Relaxed structures: RbCdF3

Biaxial strain was applied to RbCdF3 in the (110) plane. Positive strain is tensile. Indices refer to the conventional cell of the ordered crystal (Pm-3m). The atoms and the rest of the lattice relaxed, so that the only stress is the imposed one.

RbCdF3 (Pm-3m), relaxed in RPBE (GPAW):
{"group": "Pm-3m", "cell": {"a": 4.574}, "sites": [["Cd", "1b", 0.5, 0.5, 0.5], ["F", "3c", 0, 0.5, 0.5], ["Rb", "1a", 0, 0, 0]]}

RbCdF3 (Pm-3m), relaxed in WC (SIESTA):
{"group": "Pm-3m", "cell": {"a": 4.413}, "sites": [["Cd", "1b", 0.5, 0.5, 0.5], ["F", "3c", 0, 0.5, 0.5], ["Rb", "1a", 0, 0, 0]]}

RbCdF3 (Pm-3m), -0.75% biaxial strain in the (110) plane, relaxed in PBE (VASP):
{"group": "Cmmm", "cell": {"a": 6.32, "b": 6.414, "c": 4.469}, "sites": [["Cd", "2c", 0, 0.5, 0.5], ["F", "2b", 0, 0.5, 0], ["F", "4f", 0.25, 0.25, 0.5], ["Rb", "2a", 0, 0, 0]]}

RbCdF3 (Pm-3m), -0.75% biaxial strain in the (110) plane, relaxed in RPBE (GPAW):
{"group": "Cmmm", "cell": {"a": 6.42, "b": 6.512, "c": 4.54}, "sites": [["Cd", "2c", 0, 0.5, 0.5], ["F", "2b", 0, 0.5, 0], ["F", "4f", 0.25, 0.25, 0.5], ["Rb", "2a", 0, 0, 0]]}

RbCdF3 (Pm-3m), -0.75% biaxial strain in the (110) plane, relaxed in WC (SIESTA):
{"group": "Cmmm", "cell": {"a": 6.195, "b": 6.295, "c": 4.381}, "sites": [["Cd", "2c", 0, 0.5, 0.5], ["F", "2b", 0, 0.5, 0], ["F", "4f", 0.25, 0.25, 0.5], ["Rb", "2a", 0, 0, 0]]}

RbCdF3 (Pm-3m), -1.5% biaxial strain in the (110) plane, relaxed in PBE (VASP):
{"group": "Cmmm", "cell": {"a": 6.272, "b": 6.462, "c": 4.435}, "sites": [["Cd", "2c", 0, 0.5, 0.5], ["F", "2b", 0, 0.5, 0], ["F", "4f", 0.25, 0.25, 0.5], ["Rb", "2a", 0, 0, 0]]}

RbCdF3 (Pm-3m), -1.5% biaxial strain in the (110) plane, relaxed in RPBE (GPAW):
{"group": "Cmmm", "cell": {"a": 6.371, "b": 6.557, "c": 4.505}, "sites": [["Cd", "2c", 0, 0.5, 0.5], ["F", "2b", 0, 0.5, 0], ["F", "4f", 0.25, 0.25, 0.5], ["Rb", "2a", 0, 0, 0]]}

RbCdF3 (Pm-3m), -1.5% biaxial strain in the (110) plane, relaxed in WC (SIESTA):
{"group": "Cmmm", "cell": {"a": 6.148, "b": 6.341, "c": 4.347}, "sites": [["Cd", "2c", 0, 0.5, 0.5], ["F", "2b", 0, 0.5, 0], ["F", "4f", 0.25, 0.25, 0.5], ["Rb", "2a", 0, 0, 0]]}

RbCdF3 (Pm-3m), -2.25% biaxial strain in the (110) plane, relaxed in PBE (VASP):
{"group": "Cmmm", "cell": {"a": 6.225, "b": 6.509, "c": 4.401}, "sites": [["Cd", "2c", 0, 0.5, 0.5], ["F", "2b", 0, 0.5, 0], ["F", "4f", 0.25, 0.25, 0.5], ["Rb", "2a", 0, 0, 0]]}

RbCdF3 (Pm-3m), -2.25% biaxial strain in the (110) plane, relaxed in RPBE (GPAW):
{"group": "Cmmm", "cell": {"a": 6.323, "b": 6.602, "c": 4.471}, "sites": [["Cd", "2c", 0, 0.5, 0.5], ["F", "2b", 0, 0.5, 0], ["F", "4f", 0.25, 0.25, 0.5], ["Rb", "2a", 0, 0, 0]]}

RbCdF3 (Pm-3m), -2.25% biaxial strain in the (110) plane, relaxed in WC (SIESTA):
{"group": "Cmmm", "cell": {"a": 6.101, "b": 6.387, "c": 4.314}, "sites": [["Cd", "2c", 0, 0.5, 0.5], ["F", "2b", 0, 0.5, 0], ["F", "4f", 0.25, 0.25, 0.5], ["Rb", "2a", 0, 0, 0]]}

RbCdF3 (Pm-3m), -2.25% biaxial strain in the (110) plane, other dimensions held, relaxed in PBE (VASP):
{"group": "Cmmm", "cell": {"a": 6.225, "b": 6.368, "c": 4.401}, "sites": [["Cd", "2c", 0, 0.5, 0.5], ["F", "2b", 0, 0.5, 0], ["F", "4f", 0.25, 0.25, 0.5], ["Rb", "2a", 0, 0, 0]]}

RbCdF3 (Pm-3m), -2.25% biaxial strain in the (110) plane, other dimensions held, relaxed in RPBE (GPAW):
{"group": "Cmmm", "cell": {"a": 6.323, "b": 6.468, "c": 4.471}, "sites": [["Cd", "2c", 0, 0.5, 0.5], ["F", "2b", 0, 0.5, 0], ["F", "4f", 0.25, 0.25, 0.5], ["Rb", "2a", 0, 0, 0]]}

RbCdF3 (Pm-3m), -2.25% biaxial strain in the (110) plane, other dimensions held, relaxed in WC (SIESTA):
{"group": "Cmmm", "cell": {"a": 6.101, "b": 6.242, "c": 4.314}, "sites": [["Cd", "2c", 0, 0.5, 0.5], ["F", "2b", 0, 0.5, 0], ["F", "4f", 0.25, 0.25, 0.5], ["Rb", "2a", 0, 0, 0]]}
